Relaxed structures: FeW3

In FeW3, every Fe atom was replaced by Co, Ni or Ag. Each began in the structure of FeW3, and the atoms and the lattice relaxed within its symmetry.

FeW3 (Fm-3m), spin-polarized, relaxed in AM05 (Quantum ESPRESSO):
{"group": "Fm-3m", "cell": {"a": 6.149}, "sites": [["Fe", "4b", 0, 0, 0.5], ["W", "4a", 0, 0, 0], ["W", "8c", 0.25, 0.25, 0.25]]}

FeW3 (Fm-3m), spin-polarized, relaxed in LDA (SIESTA):
{"group": "Fm-3m", "cell": {"a": 6.12}, "sites": [["Fe", "4b", 0, 0, 0.5], ["W", "4a", 0, 0, 0], ["W", "8c", 0.25, 0.25, 0.25]]}

CoW3 (Fm-3m), spin-polarized, relaxed in PBEsol (VASP):
{"group": "Fm-3m", "cell": {"a": 6.147}, "sites": [["Co", "4b", 0, 0, 0.5], ["W", "4a", 0, 0, 0], ["W", "8c", 0.25, 0.25, 0.25]]}

CoW3 (Fm-3m), spin-polarized, relaxed in AM05 (Quantum ESPRESSO):
{"group": "Fm-3m", "cell": {"a": 6.134}, "sites": [["Co", "4b", 0, 0, 0.5], ["W", "4a", 0, 0, 0], ["W", "8c", 0.25, 0.25, 0.25]]}

NiW3 (Fm-3m), unstable to distortion according to a learned potential, relaxed in AM05 (Quantum ESPRESSO):
{"group": "Fm-3m", "cell": {"a": 6.14}, "sites": [["Ni", "4b", 0, 0, 0.5], ["W", "4a", 0, 0, 0], ["W", "8c", 0.25, 0.25, 0.25]]}

AgW3 (Fm-3m), unstable to distortion according to a learned potential, relaxed in LDA (GPAW):
{"group": "Fm-3m", "cell": {"a": 6.29}, "sites": [["Ag", "4b", 0, 0, 0.5], ["W", "4a", 0, 0, 0], ["W", "8c", 0.25, 0.25, 0.25]]}

AgW3 (Fm-3m), unstable to distortion according to a learned potential, relaxed in AM05 (Quantum ESPRESSO):
{"group": "Fm-3m", "cell": {"a": 6.33}, "sites": [["Ag", "4b", 0, 0, 0.5], ["W", "4a", 0, 0, 0], ["W", "8c", 0.25, 0.25, 0.25]]}

AgW3 (Fm-3m), unstable to distortion according to a learned potential, relaxed in r2SCAN (VASP):
{"group": "Fm-3m", "cell": {"a": 6.382}, "sites": [["Ag", "4b", 0, 0, 0.5], ["W", "4a", 0, 0, 0], ["W", "8c", 0.25, 0.25, 0.25]]}

AgW3 (Fm-3m), held on the lattice of FeW3, relaxed in PBEsol (VASP):
{"group": "Fm-3m", "cell": {"a": 6.16}, "sites": [["Ag", "4b", 0, 0, 0.5], ["W", "4a", 0, 0, 0], ["W", "8c", 0.25, 0.25, 0.25]]}

AgW3 (Fm-3m), held on the lattice of FeW3, relaxed in AM05 (Quantum ESPRESSO):
{"group": "Fm-3m", "cell": {"a": 6.149}, "sites": [["Ag", "4b", 0, 0, 0.5], ["W", "4a", 0, 0, 0], ["W", "8c", 0.25, 0.25, 0.25]]}
